Crystal record: LaPd2Pt3 (Cmmm)

This crystal was derived from CaPd5 (P6/mmm) by replacing Ca by La, then replacing 60% of the Pd by Pt in an ordered pattern.

Method
Structure relaxed by PBEsol in a DFT program. Relaxed separately: the machine-learned potential PET-OMat-S.

Computing times, on virtual CPUs of a shared Intel Xeon (Granite Rapids) server
Method | k-points | One run
PBEsol | 8×8×8 | 85 s on 1 CPU
r2SCAN+SOC | 8×8×8 | 7.5 min on 2 CPUs
PET-OMat-S | n/a | under 1 s on 1 CPU
One run is the wall time to compute the 6-atom cell from scratch, at fixed geometry with those k-points, plus any analysis of its bands, orbitals and charges, which differs between methods.

The density of states is a broadened average over interpolated bands, and can be 20% or more from the value at the Fermi level itself.

Properties
Property | PBEsol | PET-OMat-S
Formation energy (eV/atom) | −0.650 | −0.690
Volume per atom (Å³) | 18.16 | 18.91
Bulk modulus (GPa) | n/a | 150
Density of states within 0.4 eV of E_F (states/eV per atom) | 0.71 | n/a

It has no band gap in PBEsol, and the states at the Fermi level are mainly Pt d and Pd d.

Stability
At 0 K, PET-OMat-S finds no imaginary vibration in a supercell of 48 atoms. Its PBEsol energy of mixing from LaPd5 and LaPt5 in the P6/mmm structure is +10 meV/atom.

Structure
Orthorhombic, Cmmm (No. 65), with a = 5.374 Å, b = 9.274 Å, c = 4.372 Å
La 2a (0, 0, 0)
Pt 4i (0, 0.335, 0), 2c (0, 1/2, 1/2)
Pd 4f (1/4, 1/4, 1/2)